Relaxed structures: Sc3Cu4Si4

In Sc3Cu4Si4, one Si atom in 12 (3-fold site) was replaced by Al, Ge or Pb. All runs used one cell of 33 atoms, in which the atoms and the lattice relaxed.

Sc3Cu4Si4 (C2/m), relaxed in HSE06:
{"group": "C2/m", "cell": {"a": 7.535, "b": 13.094, "c": 3.951, "beta": 121.62}, "sites": [["Cu", "8j", 0.1943, 0.1715, 0.6944], ["Sc", "2a", 0, 0, 0], ["Sc", "4h", 0, 0.3731, 0.5], ["Si", "4g", 0, 0.2166, 0], ["Si", "4i", 0.1859, 0.5, 0.1857]]}

Sc3Cu4Si4 (C2/m), relaxed in HSEsol:
{"group": "C2/m", "cell": {"a": 7.464, "b": 12.981, "c": 3.918, "beta": 121.66}, "sites": [["Cu", "8j", 0.1942, 0.1716, 0.6943], ["Sc", "2a", 0, 0, 0], ["Sc", "4h", 0, 0.3732, 0.5], ["Si", "4g", 0, 0.2166, 0], ["Si", "4i", 0.1869, 0.5, 0.1866]]}

Al substituting for Si (3-fold site) in Sc3Cu4Si4 (C2/m), 1 in 12, relaxed in r2SCAN:
33
Lattice="3.9464 -6.4184 0 -1.9732 3.2092 6.5288 -7.8947 -6.4196 0" pbc="T T T"
Sc -3.899 -12.794 0
Si -1.966 -10.826 0
Si -5.921 -8.431 0
Si -1.963 -8.436 0
Sc -3.937 -6.435 0
Sc -0.064 -6.378 0
Si -1.99 -4.416 0
Si 1.974 -4.414 0
Al -1.982 -1.952 0
Sc 0.011 -3.206 1.648
Sc -3.947 -9.634 1.65
Sc -3.959 -3.219 1.662
Cu -5.912 -7.664 2.242
Cu -1.977 -7.673 2.249
Cu -5.925 -5.18 2.245
Cu -1.971 -5.187 2.245
Cu 1.972 -5.174 2.243
Cu -1.977 -1.24 2.312
Si -3.949 -6.426 2.832
Si 0.001 -6.429 2.838
Si 0 -0.004 2.832
Si -5.922 -3.216 3.696
Si -1.972 -3.219 3.691
Si 1.974 -3.213 3.697
Cu -0.003 -4.449 4.217
Cu -3.951 -8.389 4.284
Cu -7.886 -4.455 4.287
Cu -3.95 -4.464 4.28
Cu -3.945 -1.977 4.283
Cu -0.001 -1.965 4.286
Sc -5.92 -6.425 4.879
Sc -1.986 -6.429 4.867
Sc -1.962 0.003 4.881

Al substituting for Si (3-fold site) in Sc3Cu4Si4 (C2/m), 1 in 12, relaxed in PBEsol:
33
Lattice="3.9216 -6.378 0 -1.9608 3.189 6.4853 -7.8448 -6.379 0" pbc="T T T"
Sc -3.867 -12.708 0
Si -1.949 -10.764 0
Si -5.885 -8.37 0
Si -1.949 -8.372 0
Sc -3.912 -6.393 0
Sc -0.07 -6.33 0
Si -1.981 -4.387 0
Si 1.962 -4.397 0
Al -1.97 -1.92 0
Sc -3.922 -9.574 1.63
Sc -3.935 -3.199 1.647
Sc 0.011 -3.189 1.629
Cu -5.875 -7.618 2.228
Cu -1.966 -7.626 2.234
Cu -1.959 -5.153 2.228
Cu -5.887 -5.146 2.231
Cu 1.96 -5.144 2.228
Cu -1.962 -1.238 2.305
Si -3.924 -6.384 2.815
Si 0.001 -6.393 2.818
Si 0.001 -0.004 2.816
Si -5.885 -3.195 3.67
Si -1.96 -3.204 3.667
Si 1.962 -3.193 3.67
Cu -0.001 -4.427 4.181
Cu -3.926 -8.335 4.254
Cu -7.836 -4.429 4.258
Cu -3.927 -4.437 4.252
Cu -3.92 -1.964 4.258
Cu -0.001 -1.955 4.257
Sc -1.974 -6.388 4.839
Sc -5.883 -6.385 4.855
Sc -1.949 0 4.857

Al substituting for Si (3-fold site) in Sc3Cu4Si4 (C2/m), 1 in 12, relaxed in HSE06:
33
Lattice="3.9578 -6.4448 0 -1.9789 3.2224 6.5662 -7.9176 -6.446 0" pbc="T T T"
Sc -3.908 -12.844 0
Si -1.973 -10.862 0
Si -5.936 -8.474 0
Si -1.968 -8.479 0
Sc -3.946 -6.46 0
Sc -0.069 -6.399 0
Si -1.998 -4.425 0
Si 1.98 -4.421 0
Al -1.988 -1.963 0
Sc -3.958 -9.674 1.664
Sc -3.973 -3.232 1.678
Sc 0.013 -3.219 1.662
Cu 1.978 -5.195 2.247
Cu -5.928 -7.699 2.251
Cu -1.983 -7.707 2.256
Cu -5.943 -5.2 2.252
Cu -1.977 -5.205 2.252
Cu -1.983 -1.248 2.318
Si -3.96 -6.453 2.847
Si 0 -0.007 2.844
Si 0.002 -6.456 2.85
Si -5.939 -3.23 3.719
Si -1.977 -3.234 3.716
Si 1.979 -3.23 3.722
Cu -0.004 -4.471 4.248
Cu -3.964 -8.422 4.314
Cu -7.907 -4.477 4.315
Cu -3.962 -4.485 4.31
Cu -3.956 -1.983 4.315
Cu -0.001 -1.973 4.319
Sc -5.937 -6.451 4.902
Sc -1.994 -6.454 4.888
Sc -1.966 0.004 4.904

Ge substituting for Si (3-fold site) in Sc3Cu4Si4 (C2/m), 1 in 12, relaxed in r2SCAN:
33
Lattice="3.9434 -6.399 0 -1.9717 3.1995 6.5242 -7.8879 -6.3997 0" pbc="T T T"
Sc -3.931 -12.783 0
Si -1.969 -10.791 0
Si -5.914 -8.404 0
Si -1.974 -8.403 0
Sc -3.946 -6.402 0
Sc -0.012 -6.39 0
Si -1.976 -4.416 0
Si 1.97 -4.397 0
Ge -1.972 -1.969 0
Sc -3.944 -9.602 1.652
Sc -3.948 -3.203 1.657
Sc 0.003 -3.2 1.651
Cu -5.917 -7.638 2.236
Cu -1.976 -7.643 2.239
Cu -5.913 -5.158 2.239
Cu -1.973 -5.161 2.241
Cu 1.967 -5.159 2.242
Cu -1.966 -1.243 2.315
Si -7.884 -6.391 2.831
Si -3.945 -6.401 2.829
Si -0.004 -6.412 2.824
Si -5.912 -9.59 3.693
Si -5.917 -3.202 3.695
Si -1.975 -3.213 3.7
Cu 0.006 -4.443 4.209
Cu -3.941 -8.358 4.285
Cu -7.889 -4.439 4.288
Cu -3.947 -4.444 4.285
Cu -3.944 -1.962 4.283
Cu -0.004 -1.96 4.282
Sc -5.916 -6.402 4.872
Sc -1.976 -6.402 4.867
Sc -1.969 -0.001 4.874

Ge substituting for Si (3-fold site) in Sc3Cu4Si4 (C2/m), 1 in 12, relaxed in PBEsol:
33
Lattice="3.9163 -6.36 0 -1.9582 3.18 6.4802 -7.8343 -6.361 0" pbc="T T T"
Sc -3.903 -12.705 0
Si -1.955 -10.733 0
Si -5.874 -8.345 0
Si -1.961 -8.344 0
Sc -3.92 -6.363 0
Sc -0.014 -6.35 0
Si -1.964 -4.397 0
Si 1.957 -4.378 0
Ge -1.958 -1.949 0
Sc -3.918 -9.544 1.632
Sc -3.92 -3.183 1.637
Sc 0.003 -3.182 1.631
Cu -5.877 -7.593 2.222
Cu -1.963 -7.598 2.225
Cu -5.872 -5.126 2.224
Cu -1.959 -5.129 2.227
Cu 1.954 -5.128 2.228
Cu -1.952 -1.237 2.296
Si -7.83 -6.352 2.815
Si -3.918 -6.363 2.813
Si -0.004 -6.374 2.808
Si -5.872 -9.532 3.665
Si -5.877 -3.183 3.667
Si -1.962 -3.194 3.673
Cu 0.007 -4.417 4.185
Cu -3.914 -8.306 4.256
Cu -7.835 -4.412 4.258
Cu -3.921 -4.418 4.256
Cu -3.917 -1.949 4.254
Cu -0.004 -1.947 4.253
Sc -5.876 -6.364 4.848
Sc -1.962 -6.363 4.843
Sc -1.955 -0.002 4.849

Ge substituting for Si (3-fold site) in Sc3Cu4Si4 (C2/m), 1 in 12, relaxed in HSE06:
33
Lattice="3.9543 -6.4253 0 -1.9772 3.2127 6.559 -7.9077 -6.4247 0" pbc="T T T"
Sc -3.938 -12.835 0
Si -1.973 -10.829 0
Si -5.928 -8.444 0
Si -1.978 -8.443 0
Sc -3.956 -6.427 0
Sc -0.013 -6.415 0
Si -1.981 -4.426 0
Si 1.976 -4.408 0
Ge -1.976 -1.982 0
Sc -3.953 -9.64 1.664
Sc -3.958 -3.215 1.67
Sc 0.004 -3.214 1.664
Cu -5.931 -7.672 2.246
Cu -1.98 -7.676 2.247
Cu -5.928 -5.176 2.248
Cu -1.977 -5.179 2.249
Cu 1.974 -5.179 2.249
Cu -1.972 -1.25 2.317
Si -7.904 -6.418 2.844
Si -3.954 -6.426 2.842
Si -0.003 -6.437 2.837
Si -5.926 -9.63 3.715
Si -5.932 -3.214 3.717
Si -1.98 -3.224 3.722
Cu 0.005 -4.463 4.242
Cu -3.951 -8.389 4.311
Cu -7.908 -4.459 4.313
Cu -3.958 -4.463 4.312
Cu -3.954 -1.967 4.309
Cu -0.003 -1.966 4.31
Sc -5.93 -6.428 4.895
Sc -1.981 -6.428 4.889
Sc -1.973 -0.001 4.895

Pb substituting for Si (3-fold site) in Sc3Cu4Si4 (C2/m), 1 in 12, relaxed in r2SCAN:
33
Lattice="3.9663 -6.4489 0 -1.9832 3.2245 6.5747 -7.9328 -6.449 0" pbc="T T T"
Si -1.952 -10.851 0
Si -5.93 -8.482 0
Si -1.997 -8.471 0
Sc -3.976 -6.47 0
Sc -0.136 -6.359 0
Sc -7.793 -6.348 0
Si -2.035 -4.485 0
Si 1.989 -4.447 0
Pb -1.991 -1.825 0
Sc -3.965 -9.689 1.665
Sc -4.003 -3.242 1.705
Sc 0.038 -3.237 1.662
Cu -5.948 -7.696 2.241
Cu -2.002 -7.712 2.252
Cu -5.94 -5.2 2.253
Cu -1.988 -5.212 2.257
Cu 1.981 -5.216 2.261
Cu -1.961 -1.267 2.53
Si -3.975 -6.459 2.849
Si -0.01 -6.504 2.831
Si -7.914 -6.429 2.859
Si -5.931 -9.653 3.715
Si -1.993 -3.28 3.744
Si -5.958 -3.235 3.726
Cu 0.022 -4.492 4.044
Cu -3.957 -8.425 4.321
Cu -7.931 -4.471 4.334
Cu -3.985 -4.488 4.323
Cu -3.971 -1.988 4.318
Cu -0.003 -1.992 4.313
Sc -5.948 -6.465 4.909
Sc -2.019 -6.467 4.87
Sc -1.945 -0.013 4.913

Pb substituting for Si (3-fold site) in Sc3Cu4Si4 (C2/m), 1 in 12, relaxed in PBEsol:
33
Lattice="3.9399 -6.4073 0 -1.9699 3.2037 6.5296 -7.8805 -6.4078 0" pbc="T T T"
Si -1.933 -10.784 0
Si -5.89 -8.422 0
Si -1.984 -8.406 0
Sc -3.951 -6.425 0
Sc -7.734 -6.305 0
Sc -0.144 -6.309 0
Si -2.03 -4.449 0
Si 1.977 -4.43 0
Pb -1.979 -1.794 0
Sc -3.938 -9.63 1.645
Sc 0.035 -3.218 1.64
Sc -3.975 -3.216 1.686
Cu -1.994 -7.664 2.237
Cu -5.908 -7.647 2.225
Cu -5.9 -5.166 2.238
Cu -1.975 -5.179 2.238
Cu 1.967 -5.187 2.244
Cu -1.943 -1.266 2.516
Si -0.011 -6.472 2.809
Si -7.86 -6.389 2.844
Si -3.949 -6.417 2.833
Si -5.89 -9.593 3.686
Si -1.981 -3.268 3.721
Si -5.919 -3.213 3.697
Cu 0.027 -4.47 4.013
Cu -3.93 -8.369 4.292
Cu -3.964 -4.46 4.293
Cu -7.878 -4.444 4.305
Cu -3.945 -1.976 4.291
Cu -0.003 -1.984 4.285
Sc -2.005 -6.42 4.844
Sc -5.908 -6.427 4.884
Sc -1.934 -0.014 4.889

Pb substituting for Si (3-fold site) in Sc3Cu4Si4 (C2/m), 1 in 12, relaxed in HSE06:
33
Lattice="3.9767 -6.4749 0 -1.9884 3.2375 6.6092 -7.9522 -6.4741 0" pbc="T T T"
Si -1.958 -10.887 0
Si -5.945 -8.52 0
Si -2 -8.509 0
Sc -3.985 -6.493 0
Sc -7.815 -6.372 0
Sc -0.133 -6.383 0
Si -2.039 -4.493 0
Si 1.994 -4.454 0
Pb -1.994 -1.84 0
Sc -3.974 -9.726 1.676
Sc -4.013 -3.254 1.717
Sc 0.039 -3.252 1.677
Cu -5.96 -7.73 2.252
Cu -2.008 -7.744 2.259
Cu -5.958 -5.219 2.263
Cu -1.993 -5.229 2.266
Cu 1.989 -5.24 2.263
Cu -1.967 -1.276 2.526
Si -0.01 -6.527 2.843
Si -7.933 -6.46 2.872
Si -3.984 -6.483 2.864
Si -5.945 -9.697 3.737
Si -5.972 -3.246 3.746
Si -1.999 -3.29 3.766
Cu 0.022 -4.513 4.083
Cu -3.969 -8.457 4.346
Cu -3.996 -4.506 4.35
Cu -3.982 -1.992 4.343
Cu 0 -2.003 4.346
Cu -7.948 -4.493 4.357
Sc -5.963 -6.489 4.933
Sc -2.024 -6.492 4.892
Sc -1.95 -0.014 4.932

Pb substituting for Si (3-fold site) in Sc3Cu4Si4 (C2/m), 1 in 12, relaxed in HSEsol:
33
Lattice="3.9428 -6.4098 0 -1.9714 3.2049 6.5496 -7.8845 -6.4091 0" pbc="T T T"
Si -1.94 -10.783 0
Si -5.895 -8.43 0
Si -1.982 -8.417 0
Sc -3.953 -6.428 0
Sc -7.75 -6.311 0
Sc -0.129 -6.321 0
Si -2.023 -4.452 0
Si 1.977 -4.417 0
Pb -1.976 -1.82 0
Sc -3.94 -9.629 1.661
Sc -3.977 -3.22 1.701
Sc 0.036 -3.22 1.662
Cu -5.91 -7.651 2.233
Cu -1.991 -7.665 2.242
Cu -5.906 -5.167 2.244
Cu -1.976 -5.178 2.248
Cu 1.97 -5.187 2.248
Cu -1.949 -1.262 2.501
Si -0.01 -6.462 2.817
Si -7.865 -6.393 2.847
Si -3.95 -6.418 2.837
Si -5.894 -9.598 3.703
Si -1.982 -3.257 3.733
Si -5.921 -3.213 3.712
Cu 0.022 -4.466 4.049
Cu -3.935 -8.372 4.305
Cu -3.962 -4.46 4.308
Cu -7.881 -4.446 4.316
Cu -3.947 -1.973 4.302
Cu -0.001 -1.982 4.302
Sc -2.006 -6.424 4.849
Sc -5.911 -6.424 4.889
Sc -1.935 -0.015 4.888
